V5B2C2 (P63/mmc)

The starting structure is that of Rh5B4 (P63/mmc), with Rh replaced by V, and the B on one of its sites replaced by C.

Method
VASP relaxed the atoms and the lattice in PBE, with PBE PAW potentials (B, C, V_pv), a 520 eV cutoff, Gaussian smearing of 0.1 eV and 10×10×1 k-points along the computed cell's own vectors. The spins are collinear and spin–orbit coupling is left out, so no moment has an orbital part. An atom's moment is the part within a sphere round it, so the atoms' moments needn't add up to the cell's.

Computing times, on virtual CPUs of a shared Intel Xeon server
Method | k-points | Work | Runs | Total CPU time
PBE (VASP) | 10×10×1 | 1 cell of 18 atoms, relaxed | 5 | 60 min
A total includes any relaxation, mostly from another method's geometry, and further runs for band edges, spin states, other properties or references, whose cells and meshes can differ.

A machine-learned potential finds that the relaxed structure, once disturbed, distorts and gains about 12 meV per atom or more. The PBE formation energy is against the pure elements, each relaxed by the same method, and has no fitted corrections. In a test on known compounds, such values lay typically 0.05 eV per atom from measured enthalpies, and over 0.18 in one case of ten. It doesn't show whether the crystal is stable against other compounds.

Results
Net spin moment of the 18-atom cell: PBE gives 0.00 μB
Formation energy: PBE gives −0.296 eV/atom
Volume: PBE gives 10.12 Å³ per atom

In PBE the state given has no atom with a moment of 0.1 μB or more, and no gap or one of under 0.1 eV. Its spins started with sizes of 2.5 μB on V. The crystal was first relaxed from a start with parallel spins, and two other patterns of signs were then tried at that geometry. Both ended with much the same moments as the first. An order that wasn't tried may lie lower. The relaxation kept the symmetry of the atoms and their starting spins. Any distortions of under 0.02 Å were then averaged out.

Structure
The crystal is hexagonal, P63/mmc (No. 194), with a = 3.079 Å, c = 22.171 Å. These and the sites are of the conventional cell, and the computed one has 18 atoms.

Element | Site | Position | Spin moment in PBE (μB)
B | 4f | 2/3, 1/3, 0.0955 | 0.00
C | 4f | 2/3, 1/3, 0.1967 | 0.00
V | 4e | 0, 0, 0.1501 | 0.00
V | 4f | 1/3, 2/3, 0.0480 | 0.00
V | 2c | 1/3, 2/3, 1/4 | 0.00